YIn5AlN7 (R3m)

YIn5AlN7 was modelled from YSc5AlN7 (R3m; itself made from ScN by substitution) by replacing Sc by In.

r2SCAN: meta-GGA DFT (VASP), gave the structure
HSE06: hybrid DFT (VASP), at the r2SCAN geometry
PBEsol: plane-wave DFT (VASP), relaxed for itself
SevenNet-l3i5: machine-learned potential, relaxed for itself

Computing times, on virtual CPUs of a shared Intel Xeon server
Method | k-points | One run
r2SCAN (VASP) | 9×9×9 | 3.5 min on 16 CPUs
PBEsol (VASP) | 9×9×9 | 3.8 min on 8 CPUs
SCAN (VASP) | 9×9×9 | 22 min on 8 CPUs
OFR2 (VASP) | 9×9×9 | 3.6 min on 8 CPUs
HSE06 (VASP) | 5×5×5 | 2 h on 16 CPUs
SevenNet-l3i5 | n/a | 1.1 s on 1 CPU
One run is the wall time to compute the 14-atom cell from scratch, at fixed geometry with those k-points, plus any analysis of its bands, orbitals and charges, which differs between methods.

data_YIn5AlN7
_symmetry_space_group_name_H-M 'R3m'
_symmetry_Int_Tables_number 160
_cell_length_a 3.274
_cell_length_b 3.274
_cell_length_c 55.79
_cell_angle_alpha 90
_cell_angle_beta 90
_cell_angle_gamma 120
loop_
_atom_site_label
_atom_site_fract_x
_atom_site_fract_y
_atom_site_fract_z
N1 0 0 0.3549
N2 0 0 0.07
N3 0 0 0.7852
N4 0 0 0.5003
N5 0 0 0.2172
N6 0 0 0.9332
N7 0 0 0.639
Al1 0 0 0.2861
In1 0 0 0.9974
In2 0 0 0.7125
In3 0 0 0.4276
In4 0 0 0.1428
In5 0 0 0.5748
Y1 0 0 0.8588

Y has 6 N at 2.35 Å; Al has 6 N at 2.18 Å; In has 6 N at 2.32 to 2.35 Å.

Property | r2SCAN | HSE06 | PBEsol | SevenNet-l3i5
Band gap (eV) | 1.16 | 1.71 | 0.73 | n/a
Formation energy (eV/atom) | −0.377 | n/a | −0.292 | −0.154
Volume per atom (Å³) | 12.33 | n/a | 12.22 | 12.65
Harmonic-mean electron mass (m_e) | 0.141 | n/a | 0.120 | n/a
Harmonic-mean hole mass (m_e) | n/a | n/a | 0.63 | n/a

In r2SCAN the gap is nearly direct; the valence edge is mainly N p; the conduction edge is mainly In s and N s.

At 0 K, SevenNet-l3i5 finds it unstable, with imaginary vibration at the zone centre (down to 38i cm⁻¹).